Computed properties of Al3GaSb3As (R3m)

Al3GaSb3As was derived from GaSb (F-43m) by replacing 75% of the Ga by Al in an ordered pattern, then replacing 25% of the Sb by As in an ordered pattern.

Method
PBEsol: plane-wave DFT (VASP), gave the structure
HSE06@PBE: hybrid DFT (GPAW), at the PBEsol geometry
PET-OMAD-S: machine-learned potential, relaxed for itself
revPBE: plane-wave DFT (GPAW), relaxed for itself

Computing times, on virtual CPUs of a shared server
Method | k-points | One run
PBEsol (VASP) | 4×4×4 | not given
HSE06@PBE (GPAW) | 2×2×2 | 75 s on 2 CPUs
PET-OMAD-S | n/a | under 1 s on 1 CPU
One run is the wall time to compute the 8-atom cell from scratch, at fixed geometry with those k-points, plus any analysis of its bands, orbitals and charges, which differs between methods.

Structure
{"space_group": "R3m (No. 160, hexagonal axes)", "abc_angstrom": [8.538, 8.538, 10.451], "angles": [90, 90, 120], "sites": [["Al", "9b", 0.3481, 0.1741, 0.1641], ["Ga", "3a", 0, 0, 0.5065], ["As", "3a", 0, 0, 0.7479], ["Sb", "9b", 0.1663, 0.3325, 0.0844]]}

Al has 1 As at 2.51 and 3 Sb at 2.65 Å; Ga has 1 As at 2.52 and 3 Sb at 2.64 Å.

Stability
At 0 K, PBEsol finds no imaginary vibration at the zone centre. Its PBEsol energy of mixing from Al3GaSb4 and Al3GaAs4 in the P-43m structure is +23 meV/atom.

Properties
Property | Method and value
Band gap (eV) | PBEsol gives 0.28, HSE06@PBE gives 0.94, revPBE gives 0.34
Formation energy (eV/atom) | PBEsol gives −0.160, PET-OMAD-S gives −0.170, revPBE gives −0.236
Volume per atom (Å³) | PBEsol gives 27.49, PET-OMAD-S gives 27.37, revPBE gives 28.92
Bulk modulus (GPa) | PBEsol gives 57, PET-OMAD-S gives 54
Harmonic-mean electron mass (m_e) | revPBE gives 0.123
Harmonic-mean hole mass (m_e) | revPBE gives 0.12
Shear modulus (GPa) | PBEsol gives 31, PET-OMAD-S gives 30